Relaxed structures: Sc4PdNi2Cu

Shear strain was applied to Sc4PdNi2Cu between [0001] and [1-100]. The strain is the decrease of the right angle between them, in hundredths of a radian. Indices refer to the conventional cell of the ordered crystal (R-3m). On the cubic axes of the simpler crystal in which Cu and Pd aren't told apart, [0001] is of the type <111> and [1-100] is of the type <211>. Only the atoms relaxed in the strained cells.

Sc4PdNi2Cu (R-3m), relaxed in HSE12s:
{"group": "R-3m", "cell": {"a": 4.553, "c": 22.37}, "sites": [["Cu", "3b", 0, 0, 0.5], ["Ni", "6c", 0, 0, 0.2514], ["Pd", "3a", 0, 0, 0], ["Sc", "6c", 0, 0, 0.1257], ["Sc", "6c", 0, 0, 0.3758]]}

Sc4PdNi2Cu (R-3m), +1.5% shear strain between [0001] and [1-100], relaxed in r2SCAN:
{"group": "C2/m", "cell": {"a": 7.856, "b": 4.535, "c": 7.824, "beta": 108.69}, "sites": [["Cu", "2d", 0, 0.5, 0.5], ["Ni", "4i", 0.2495, 0.5, 0.2479], ["Pd", "2a", 0, 0, 0], ["Sc", "4i", 0.1237, 0.5, 0.8708], ["Sc", "4i", 0.1267, 0, 0.379]]}

Sc4PdNi2Cu (R-3m), +1.5% shear strain between [0001] and [1-100], relaxed in PBEsol:
{"group": "C2/m", "cell": {"a": 7.794, "b": 4.5, "c": 7.761, "beta": 108.7}, "sites": [["Cu", "2d", 0, 0.5, 0.5], ["Ni", "4i", 0.2494, 0.5, 0.2477], ["Pd", "2a", 0, 0, 0], ["Sc", "4i", 0.1238, 0.5, 0.871], ["Sc", "4i", 0.1266, 0, 0.3788]]}

Sc4PdNi2Cu (R-3m), +1.5% shear strain between [0001] and [1-100], relaxed in r2SCAN+SOC:
{"group": "C2/m", "cell": {"a": 7.856, "b": 4.535, "c": 7.824, "beta": 108.69}, "sites": [["Cu", "2d", 0, 0.5, 0.5], ["Ni", "4i", 0.2494, 0.5, 0.2478], ["Pd", "2a", 0, 0, 0], ["Sc", "4i", 0.1237, 0.5, 0.8708], ["Sc", "4i", 0.1267, 0, 0.379]]}

Sc4PdNi2Cu (R-3m), +1.5% shear strain between [0001] and [1-100], relaxed in HSE12s:
{"group": "C2/m", "cell": {"a": 7.887, "b": 4.553, "c": 7.869, "beta": 108.65}, "sites": [["Cu", "2d", 0, 0.5, 0.5], ["Ni", "4i", 0.249, 0.5, 0.246], ["Pd", "2a", 0, 0, 0], ["Sc", "4i", 0.1243, 0.5, 0.8725], ["Sc", "4i", 0.1261, 0, 0.3771]]}

Sc4PdNi2Cu (R-3m), +3% shear strain between [0001] and [1-100], relaxed in r2SCAN:
{"group": "C2/m", "cell": {"a": 7.856, "b": 4.535, "c": 7.788, "beta": 107.92}, "sites": [["Cu", "2d", 0, 0.5, 0.5], ["Ni", "4i", 0.2496, 0.5, 0.248], ["Pd", "2a", 0, 0, 0], ["Sc", "4i", 0.1239, 0.5, 0.8708], ["Sc", "4i", 0.127, 0, 0.3791]]}

Sc4PdNi2Cu (R-3m), +3% shear strain between [0001] and [1-100], relaxed in PBEsol:
{"group": "C2/m", "cell": {"a": 7.794, "b": 4.5, "c": 7.724, "beta": 107.93}, "sites": [["Cu", "2d", 0, 0.5, 0.5], ["Ni", "4i", 0.2495, 0.5, 0.2478], ["Pd", "2a", 0, 0, 0], ["Sc", "4i", 0.124, 0.5, 0.871], ["Sc", "4i", 0.1269, 0, 0.3789]]}

Sc4PdNi2Cu (R-3m), +3% shear strain between [0001] and [1-100], relaxed in r2SCAN+SOC:
{"group": "C2/m", "cell": {"a": 7.856, "b": 4.535, "c": 7.788, "beta": 107.92}, "sites": [["Cu", "2d", 0, 0.5, 0.5], ["Ni", "4i", 0.2495, 0.5, 0.2479], ["Pd", "2a", 0, 0, 0], ["Sc", "4i", 0.1239, 0.5, 0.8708], ["Sc", "4i", 0.127, 0, 0.3791]]}

Sc4PdNi2Cu (R-3m), +3% shear strain between [0001] and [1-100], relaxed in HSE12s:
{"group": "C2/m", "cell": {"a": 7.888, "b": 4.553, "c": 7.833, "beta": 107.89}, "sites": [["Cu", "2d", 0, 0.5, 0.5], ["Ni", "4i", 0.2494, 0.5, 0.2464], ["Pd", "2a", 0, 0, 0], ["Sc", "4i", 0.1244, 0.5, 0.8725], ["Sc", "4i", 0.1264, 0, 0.3771]]}

Sc4PdNi2Cu (R-3m), +4.5% shear strain between [0001] and [1-100], relaxed in r2SCAN:
{"group": "C2/m", "cell": {"a": 7.858, "b": 4.535, "c": 7.751, "beta": 107.15}, "sites": [["Cu", "2d", 0, 0.5, 0.5], ["Ni", "4i", 0.2495, 0.5, 0.2482], ["Pd", "2a", 0, 0, 0], ["Sc", "4i", 0.124, 0.5, 0.8708], ["Sc", "4i", 0.1272, 0, 0.3791]]}

Sc4PdNi2Cu (R-3m), +4.5% shear strain between [0001] and [1-100], relaxed in PBEsol:
{"group": "C2/m", "cell": {"a": 7.795, "b": 4.5, "c": 7.688, "beta": 107.15}, "sites": [["Cu", "2d", 0, 0.5, 0.5], ["Ni", "4i", 0.2495, 0.5, 0.248], ["Pd", "2a", 0, 0, 0], ["Sc", "4i", 0.1241, 0.5, 0.871], ["Sc", "4i", 0.1272, 0, 0.3789]]}

Sc4PdNi2Cu (R-3m), +4.5% shear strain between [0001] and [1-100], relaxed in r2SCAN+SOC:
{"group": "C2/m", "cell": {"a": 7.858, "b": 4.535, "c": 7.751, "beta": 107.15}, "sites": [["Cu", "2d", 0, 0.5, 0.5], ["Ni", "4i", 0.2494, 0.5, 0.2482], ["Pd", "2a", 0, 0, 0], ["Sc", "4i", 0.124, 0.5, 0.8708], ["Sc", "4i", 0.1272, 0, 0.3791]]}

Sc4PdNi2Cu (R-3m), +4.5% shear strain between [0001] and [1-100], relaxed in HSE12s:
{"group": "C2/m", "cell": {"a": 7.889, "b": 4.553, "c": 7.796, "beta": 107.11}, "sites": [["Cu", "2d", 0, 0.5, 0.5], ["Ni", "4i", 0.2499, 0, 0.753], ["Pd", "2a", 0, 0, 0], ["Sc", "4i", 0.1246, 0.5, 0.8726], ["Sc", "4i", 0.1268, 0, 0.3772]]}

Sc4PdNi2Cu (R-3m), +4.5% shear strain between [0001] and [1-100], relaxed in HSE06:
{"group": "C2/m", "cell": {"a": 7.88, "b": 4.548, "c": 7.789, "beta": 107.11}, "sites": [["Cu", "2d", 0, 0.5, 0.5], ["Ni", "4i", 0.2485, 0.5, 0.2462], ["Pd", "2a", 0, 0, 0], ["Sc", "4i", 0.1244, 0.5, 0.8719], ["Sc", "4i", 0.1269, 0, 0.3778]]}
